Crystal record: Rh4Ni (I4/m)

The starting structure is a calculated one from the Alexandria database (agm003195084).

How was it computed?
Structure relaxed by r2SCAN in the program VASP. Relaxed separately: the machine-learned potential SevenNet-l3i5.

Computing times, on virtual CPUs of a shared AMD EPYC server
Method | k-points | One run
r2SCAN (VASP) | 12×12×12 | not given
r2SCAN (GPAW) | 12×12×12 | 15 min on 8 CPUs
SevenNet-l3i5 | n/a | under 1 s on 1 CPU
PBEsol+DMFT (w2dynamics) | 10×10×10 | not given
One run is the wall time to compute the 5-atom cell from scratch, at fixed geometry with those k-points, plus any analysis of its bands, orbitals and charges, which differs between methods. DMFT's k-points and times are for primitive cells, which can have fewer atoms, and one run covers its bands and all the iterations of its loop.

The properties listed below are for a state with no moment on Ni. The density of states is a broadened average over interpolated bands, and can be 20% or more from the value at the Fermi level itself.

What does the calculation predict?
Method | Formation energy (eV/atom) | Volume per atom (Å³) | Bulk modulus (GPa) | Density of states within 0.4 eV of E_F (states/eV per atom)
r2SCAN | 0.033 | 13.18 | n/a | 1.47
SevenNet-l3i5 | 0.055 | 13.73 | 261 | n/a

It has no band gap in r2SCAN, and the states at the Fermi level are mainly Rh d and Ni d. Dynamical mean-field theory (PBEsol+DMFT in w2dynamics; U = 8.5 eV and J = 0.93 eV on Ni d; U = 4.5 eV and J = 0.67 eV on Rh d) describes the paramagnet at 600 K. Such results depend on U and J. The paramagnet is a Fermi liquid. It has a mass enhancement of 1.4 and no large unscreened d moment.

What is known of its stability?
At 0 K, SevenNet-l3i5 finds no imaginary vibration in a supercell of 40 atoms. In r2SCAN it is unstable against its elements.

Where are the atoms?
data_Rh4Ni
_symmetry_space_group_name_H-M 'I4/m'
_symmetry_Int_Tables_number 87
_cell_length_a 5.933
_cell_length_b 5.933
_cell_length_c 3.745
_cell_angle_alpha 90
_cell_angle_beta 90
_cell_angle_gamma 90
loop_
_atom_site_label
_atom_site_fract_x
_atom_site_fract_y
_atom_site_fract_z
Ni1 0 0 0
Rh1 0.202 0.3982 0